Tetragonal Li2SeO4 from first principles

Li2SeO4 was built from Li2TeO4 (P4122) by replacing Te by Se.

The geometry is from PBEsol (VASP, 520 eV cutoff) under symmetry constraints. Single-point runs followed with G0W0@r2SCAN (VASP). Values from the machine-learned potential MACE-MPA-0+D3(BJ) and SCAN (VASP) follow a separate relaxation.

Computing times, on virtual CPUs of a shared AMD EPYC server
Method | k-points | One run
PBEsol (VASP) | 3×3×2 | 1.8 min on 1 CPU
SCAN (VASP) | 3×3×2 | 4 min on 1 CPU
HSE06 (VASP) | 2×2×1 | 2.6 min on 2 CPUs
DD-PBE0 (VASP) | 2×2×1 | 99 s on 4 CPUs
G0W0@r2SCAN (VASP) | 2×2×2 | 3 min on 16 CPUs
MACE-MPA-0+D3(BJ) | n/a | under 1 s on 1 CPU
One run is the wall time to compute the 28-atom cell from scratch, at fixed geometry with those k-points, plus any analysis of its bands, orbitals and charges, which differs between methods. One run of DD-PBE0 (VASP) leaves out the run for its permittivity.

The G0W0@r2SCAN gap is rough, as its basis and k-mesh aren't fully converged.

Property | Method and value
Band gap (eV) | PBEsol gives 2.21, G0W0@r2SCAN gives 4.81, SCAN gives 2.65
Formation energy (eV/atom) | PBEsol gives −1.407, MACE-MPA-0+D3(BJ) gives −1.525, SCAN gives −1.484
Volume per atom (Å³) | PBEsol gives 9.75, MACE-MPA-0+D3(BJ) gives 9.94, SCAN gives 9.64
Mean static permittivity | PBEsol gives 10.1
Bulk modulus (GPa) | PBEsol gives 82, MACE-MPA-0+D3(BJ) gives 87
Harmonic-mean electron mass (m_e) | PBEsol gives 0.777

In PBEsol the gap is nearly direct; the valence edge is mainly O p; the conduction edge is mainly O p and Se s.

At 0 K, PBEsol finds no imaginary vibration at the zone centre.

data_Li2SeO4
_symmetry_space_group_name_H-M 'P4122'
_symmetry_Int_Tables_number 91
_cell_length_a 5.875
_cell_length_b 5.875
_cell_length_c 7.912
_cell_angle_alpha 90
_cell_angle_beta 90
_cell_angle_gamma 90
loop_
_atom_site_label
_atom_site_fract_x
_atom_site_fract_y
_atom_site_fract_z
Li1 0.2579 0.2579 0.375
Li2 0.5 0.2622 0
O1 0.7784 0.0133 0.0194
O2 0.2216 0.4501 0.0114
Se1 0 0.2628 0

Se has 6 O at 1.71 to 1.97 Å.